Relaxed structures: CoCu3Al4

Films of CoCu3Al4 with (110) faces were cut to different thicknesses. Each has the bulk's composition, and bare surfaces. The in-plane lattice was held at the bulk's, and all atoms relaxed.

CoCu3Al4 (P4/mmm), spin-polarized, relaxed in r2SCAN+rVV10:
{"group": "P4/mmm", "cell": {"a": 2.892, "c": 11.904}, "sites": [["Al", "2h", 0.5, 0.5, 0.1139], ["Al", "2h", 0.5, 0.5, 0.3702], ["Co", "1a", 0, 0, 0], ["Cu", "1b", 0, 0, 0.5], ["Cu", "2g", 0, 0, 0.2436]]}

The (110) surface of CoCu3Al4 (P4/mmm), 4.1 Å film, spin-polarized, relaxed in r2SCAN:
16
Lattice="11.9492 0 0 0 4.0971 0 0 0 15.0502" pbc="T T F"
Al 1.399 0 6.486
Al 4.502 0 6.47
Al 7.448 0 6.47
Al 10.551 0 6.486
Co 0 2.049 6.507
Cu 2.952 2.049 6.53
Cu 5.975 2.049 6.459
Cu 8.997 2.049 6.53
Co 0 0 8.543
Cu 2.952 0 8.52
Cu 8.997 0 8.52
Cu 5.975 0 8.591
Al 1.399 2.049 8.564
Al 4.502 2.049 8.58
Al 7.448 2.049 8.58
Al 10.551 2.049 8.564

The (110) surface of CoCu3Al4 (P4/mmm), 4.1 Å film, spin-polarized, relaxed in PBEsol:
16
Lattice="12.1591 0 0 0 4.0516 0 0 0 15.0502" pbc="T T F"
Al 1.369 0 6.455
Al 4.49 0 6.471
Al 7.669 0 6.471
Al 10.79 0 6.455
Co 0 2.026 6.566
Cu 2.915 2.026 6.564
Cu 6.08 2.026 6.602
Cu 9.245 2.026 6.564
Cu 6.08 0 8.448
Co 0 0 8.484
Cu 2.915 0 8.486
Cu 9.245 0 8.486
Al 1.369 2.026 8.595
Al 4.49 2.026 8.579
Al 7.669 2.026 8.579
Al 10.79 2.026 8.595

The (110) surface of CoCu3Al4 (P4/mmm), 4.1 Å film, spin-polarized, relaxed in r2SCAN+rVV10:
16
Lattice="11.9188 0 0 0 4.0874 0 0 0 15.0502" pbc="T T F"
Al 1.395 0 6.48
Al 4.482 0 6.465
Al 7.437 0 6.465
Al 10.524 0 6.48
Co 0 2.044 6.511
Cu 2.94 2.044 6.535
Cu 5.959 2.044 6.48
Cu 8.979 2.044 6.535
Co 0 0 8.539
Cu 2.94 0 8.515
Cu 8.979 0 8.515
Cu 5.959 0 8.57
Al 1.395 2.044 8.57
Al 4.482 2.044 8.586
Al 7.437 2.044 8.586
Al 10.524 2.044 8.57

The (110) surface of CoCu3Al4 (P4/mmm), 6.2 Å film, spin-polarized, relaxed in r2SCAN:
24
Lattice="11.9492 0 0 0 4.0971 0 0 0 17.1004" pbc="T T F"
Al 4.474 0 6.418
Al 7.475 0 6.418
Al 1.402 0 6.471
Al 10.548 0 6.471
Co 0 2.049 6.534
Cu 2.921 2.049 6.513
Cu 5.975 2.049 6.518
Cu 9.028 2.049 6.513
Co 0 0 8.55
Cu 2.947 0 8.55
Cu 5.975 0 8.55
Cu 9.002 0 8.55
Al 1.363 2.049 8.55
Al 4.452 2.049 8.55
Al 7.497 2.049 8.55
Al 10.586 2.049 8.55
Al 1.402 0 10.63
Al 10.548 0 10.63
Co 0 2.049 10.567
Cu 2.921 2.049 10.587
Cu 5.975 2.049 10.582
Cu 9.028 2.049 10.587
Al 4.474 0 10.682
Al 7.475 0 10.682

The (110) surface of CoCu3Al4 (P4/mmm), 6.2 Å film, spin-polarized, relaxed in PBEsol:
24
Lattice="12.1591 0 0 0 4.0516 0 0 0 17.1004" pbc="T T F"
Al 1.364 0 6.439
Al 4.523 0 6.445
Al 7.636 0 6.445
Al 10.795 0 6.439
Cu 2.914 2.026 6.549
Cu 9.245 2.026 6.549
Co 0 2.026 6.612
Cu 6.08 2.026 6.577
Co 0 0 8.55
Cu 2.954 0 8.55
Cu 6.08 0 8.55
Cu 9.205 0 8.55
Al 1.364 2.026 8.55
Al 4.502 2.026 8.55
Al 7.657 2.026 8.55
Al 10.795 2.026 8.55
Co 0 2.026 10.489
Cu 6.08 2.026 10.524
Cu 2.914 2.026 10.552
Cu 9.245 2.026 10.552
Al 1.364 0 10.661
Al 4.523 0 10.655
Al 7.636 0 10.655
Al 10.795 0 10.661

The (110) surface of CoCu3Al4 (P4/mmm), 6.2 Å film, spin-polarized, relaxed in r2SCAN+rVV10:
24
Lattice="11.9188 0 0 0 4.0874 0 0 0 17.1004" pbc="T T F"
Al 4.464 0 6.406
Al 7.455 0 6.406
Al 1.4 0 6.462
Al 10.519 0 6.462
Co 0 2.044 6.527
Cu 2.92 2.044 6.52
Cu 5.959 2.044 6.515
Cu 8.999 2.044 6.52
Co 0 0 8.55
Cu 2.941 0 8.55
Cu 5.959 0 8.55
Cu 8.978 0 8.55
Al 1.363 2.044 8.55
Al 4.447 2.044 8.55
Al 7.472 2.044 8.55
Al 10.556 2.044 8.55
Al 1.4 0 10.638
Al 10.519 0 10.638
Co 0 2.044 10.573
Cu 2.92 2.044 10.581
Cu 5.959 2.044 10.585
Cu 8.999 2.044 10.581
Al 4.464 0 10.694
Al 7.455 0 10.694

The (110) surface of CoCu3Al4 (P4/mmm), 8.2 Å film, spin-polarized, relaxed in r2SCAN:
32
Lattice="11.9492 0 0 0 4.0971 0 0 0 19.1506" pbc="T T F"
Al 4.463 0 6.409
Al 7.487 0 6.409
Al 1.408 0 6.469
Al 10.542 0 6.469
Co 0 2.049 6.53
Cu 2.912 2.049 6.505
Cu 5.975 2.049 6.492
Cu 9.037 2.049 6.505
Al 1.363 2.049 8.543
Al 4.441 2.049 8.5
Al 7.508 2.049 8.5
Al 10.587 2.049 8.543
Co 0 0 8.562
Cu 2.933 0 8.563
Cu 5.975 0 8.591
Cu 9.017 0 8.563
Al 1.363 0 10.608
Al 10.587 0 10.608
Co 0 2.049 10.588
Cu 2.933 2.049 10.588
Cu 5.975 2.049 10.559
Cu 9.017 2.049 10.588
Al 4.441 0 10.65
Al 7.508 0 10.65
Co 0 0 12.621
Cu 2.912 0 12.645
Cu 9.037 0 12.645
Cu 5.975 0 12.658
Al 1.408 2.049 12.682
Al 4.463 2.049 12.741
Al 7.487 2.049 12.741
Al 10.542 2.049 12.682

The (110) surface of CoCu3Al4 (P4/mmm), 8.2 Å film, spin-polarized, relaxed in PBEsol:
32
Lattice="12.1591 0 0 0 4.0516 0 0 0 19.1506" pbc="T T F"
Al 1.367 0 6.432
Al 10.792 0 6.432
Al 4.504 0 6.451
Al 7.656 0 6.451
Co 0 2.026 6.635
Cu 2.914 2.026 6.572
Cu 6.08 2.026 6.635
Cu 9.246 2.026 6.572
Cu 2.924 0 8.535
Cu 9.235 0 8.535
Al 4.477 2.026 8.549
Al 7.682 2.026 8.549
Co 0 0 8.581
Cu 6.08 0 8.58
Al 1.367 2.026 8.559
Al 10.793 2.026 8.559
Al 1.367 0 10.591
Al 4.477 0 10.601
Al 7.682 0 10.601
Al 10.793 0 10.591
Co 0 2.026 10.57
Cu 2.924 2.026 10.615
Cu 6.08 2.026 10.571
Cu 9.235 2.026 10.615
Co 0 0 12.516
Cu 6.08 0 12.516
Cu 2.914 0 12.579
Cu 9.246 0 12.579
Al 1.367 2.026 12.719
Al 4.504 2.026 12.7
Al 7.656 2.026 12.7
Al 10.792 2.026 12.719

The (110) surface of CoCu3Al4 (P4/mmm), 8.2 Å film, spin-polarized, relaxed in r2SCAN+rVV10:
32
Lattice="11.9188 0 0 0 4.0874 0 0 0 19.1506" pbc="T T F"
Al 4.451 0 6.404
Al 7.467 0 6.404
Al 1.406 0 6.467
Al 10.513 0 6.467
Co 0 2.044 6.538
Cu 2.908 2.044 6.517
Cu 5.959 2.044 6.507
Cu 9.011 2.044 6.517
Al 1.362 2.044 8.547
Al 4.43 2.044 8.509
Al 7.489 2.044 8.509
Al 10.557 2.044 8.547
Co 0 0 8.564
Cu 2.926 0 8.559
Cu 5.959 0 8.584
Cu 8.993 0 8.559
Al 1.362 0 10.604
Al 4.43 0 10.642
Al 7.489 0 10.642
Al 10.557 0 10.604
Co 0 2.044 10.587
Cu 2.926 2.044 10.592
Cu 5.959 2.044 10.567
Cu 8.993 2.044 10.592
Co 0 0 12.613
Cu 2.908 0 12.633
Cu 5.959 0 12.644
Cu 9.011 0 12.633
Al 1.406 2.044 12.683
Al 4.451 2.044 12.747
Al 7.467 2.044 12.747
Al 10.513 2.044 12.683

The (110) surface of CoCu3Al4 (P4/mmm), 10.3 Å film, spin-polarized, relaxed in r2SCAN:
40
Lattice="11.9492 0 0 0 4.0971 0 0 0 21.2008" pbc="T T F"
Al 4.467 0 6.396
Al 7.482 0 6.396
Al 1.407 0 6.457
Al 10.542 0 6.457
Co 0 2.049 6.528
Cu 2.922 2.049 6.514
Cu 5.975 2.049 6.528
Cu 9.027 2.049 6.514
Al 1.362 2.049 8.535
Al 4.434 2.049 8.522
Al 7.515 2.049 8.522
Al 10.588 2.049 8.535
Co 0 0 8.56
Cu 2.92 0 8.555
Cu 5.975 0 8.576
Cu 9.029 0 8.555
Al 1.356 0 10.6
Al 4.422 0 10.6
Al 7.527 0 10.6
Al 10.593 0 10.6
Co 0 2.049 10.6
Cu 2.899 2.049 10.6
Cu 5.975 2.049 10.6
Cu 9.051 2.049 10.6
Co 0 0 12.641
Cu 2.92 0 12.646
Cu 5.975 0 12.625
Cu 9.029 0 12.646
Al 1.362 2.049 12.666
Al 4.434 2.049 12.679
Al 7.515 2.049 12.679
Al 10.588 2.049 12.666
Al 1.407 0 14.743
Al 10.542 0 14.743
Co 0 2.049 14.673
Cu 2.922 2.049 14.687
Cu 5.975 2.049 14.673
Cu 9.027 2.049 14.687
Al 4.467 0 14.805
Al 7.482 0 14.805

The (110) surface of CoCu3Al4 (P4/mmm), 10.3 Å film, spin-polarized, relaxed in PBEsol:
40
Lattice="12.1591 0 0 0 4.0516 0 0 0 21.2008" pbc="T T F"
Al 1.362 0 6.442
Al 4.533 0 6.416
Al 7.626 0 6.416
Al 10.797 0 6.442
Cu 2.925 2.026 6.569
Cu 6.08 2.026 6.576
Cu 9.234 2.026 6.569
Co 0 2.026 6.664
Al 4.506 2.026 8.534
Al 7.653 2.026 8.534
Co 0 0 8.612
Cu 2.959 0 8.554
Cu 6.08 0 8.592
Cu 9.2 0 8.554
Al 1.376 2.026 8.564
Al 10.783 2.026 8.564
Al 1.384 0 10.6
Al 4.496 0 10.6
Al 7.663 0 10.6
Al 10.775 0 10.6
Co 0 2.026 10.6
Cu 2.952 2.026 10.6
Cu 6.08 2.026 10.6
Cu 9.207 2.026 10.6
Co 0 0 12.589
Cu 2.959 0 12.647
Cu 6.08 0 12.609
Cu 9.2 0 12.647
Al 1.376 2.026 12.637
Al 10.783 2.026 12.637
Al 4.506 2.026 12.667
Al 7.653 2.026 12.667
Co 0 2.026 14.537
Cu 2.925 2.026 14.632
Cu 6.08 2.026 14.625
Cu 9.234 2.026 14.632
Al 1.362 0 14.759
Al 4.533 0 14.785
Al 7.626 0 14.785
Al 10.797 0 14.759

The (110) surface of CoCu3Al4 (P4/mmm), 10.3 Å film, spin-polarized, relaxed in r2SCAN+rVV10:
40
Lattice="11.9188 0 0 0 4.0874 0 0 0 21.2008" pbc="T T F"
Al 4.456 0 6.398
Al 7.463 0 6.398
Al 1.405 0 6.459
Al 10.513 0 6.459
Co 0 2.044 6.536
Cu 2.916 2.044 6.526
Cu 5.959 2.044 6.54
Cu 9.003 2.044 6.526
Al 1.36 2.044 8.54
Al 4.423 2.044 8.528
Al 7.496 2.044 8.528
Al 10.559 2.044 8.54
Co 0 0 8.564
Cu 2.913 0 8.557
Cu 5.959 0 8.579
Cu 9.006 0 8.557
Al 1.355 0 10.6
Al 4.411 0 10.6
Al 7.508 0 10.6
Al 10.564 0 10.6
Co 0 2.044 10.6
Cu 2.891 2.044 10.6
Cu 5.959 2.044 10.6
Cu 9.028 2.044 10.6
Co 0 0 12.637
Cu 2.913 0 12.644
Cu 5.959 0 12.622
Cu 9.006 0 12.644
Al 1.36 2.044 12.661
Al 4.423 2.044 12.673
Al 7.496 2.044 12.673
Al 10.559 2.044 12.661
Al 1.405 0 14.742
Al 10.513 0 14.742
Co 0 2.044 14.665
Cu 2.916 2.044 14.675
Cu 5.959 2.044 14.661
Cu 9.003 2.044 14.675
Al 4.456 0 14.802
Al 7.463 0 14.802
